Crystal record: Ti2Ru2NiCuAl2 (P-4m2)

Ti2Ru2NiCuAl2 was derived from Ti2Pt2NiCuAl2 (P-4m2) by replacing Pt by Ru.

Our DFT code relaxed the cell in r2SCAN, with our DFT code's soft PAW datasets, plane waves to 500 eV, Gaussian smearing of 0.1 eV. A copy was also relaxed with the hybrid HSE06 (our DFT code) and PBEsol (our DFT code).

Computing times, on virtual CPUs of a shared AMD EPYC server
Method | k-points | One run
r2SCAN (our DFT code) | 9×9×6 | 59 s on 1 CPU
PBEsol (our DFT code) | 9×9×6 | 45 s on 1 CPU
MS-PBEl (VASP) | 9×9×6 | not given
LAK (VASP) | 9×9×6 | not given
HSE06 (our DFT code) | 7×7×5 | 69 s on 4 CPUs
One run is the wall time to compute the 8-atom cell from scratch, at fixed geometry with those k-points, plus any analysis of its bands, orbitals and charges, which differs between methods.

The properties listed below are for a state with no moment on Ni. The resistivity is only the part that phonons cause in a perfect, ordered crystal, by the Boltzmann equation with harmonic phonons and no thermal expansion. In tests, half of 74 compounds measured 1.1 to 2 times r2SCAN's value, or 1.2 to 2.1 times PBEsol's, in part from their defects. A quarter measured more, carbides often several times as much, and a few about a third less than was computed. The mean over directions is the inverse of the mean conductivity, and is near a polycrystal's value. HSE06 tends to make a metal's bands too wide and its moments too large, so a GGA is often nearer to measurement.

The crystal is tetragonal (P-4m2). Its primitive cell in POSCAR format:
Ti2Ru2NiCuAl2
1.0
4.2256 0 0
0 4.2256 0
0 0 6.0317
Al Ti Ni Cu Ru
2 2 1 1 2
Direct
0 0.5 0.7511
0.5 0 0.2489
0 0.5 0.2467
0.5 0 0.7533
0 0 0
0.5 0.5 0.5
0.5 0.5 0
0 0 0.5

At 0 K, r2SCAN finds no imaginary vibration in a supercell of 144 atoms, though the machine-learned potential SevenNet-l3i5 finds it unstable, with imaginary vibration in a supercell of 64 atoms (down to 53i cm⁻¹).

Method | Formation energy (eV/atom) | Volume per atom (Å³) | Resistivity from phonons at 300 K (mean over directions), in μΩ cm | Bulk modulus (GPa)
r2SCAN | −0.631 | 13.46 | 22.1 | n/a
HSE06 | −0.679 | 13.40 | n/a | n/a
PBEsol | −0.574 | 13.30 | 22.5 | 194

It has no band gap in r2SCAN. It has none in HSE06 either.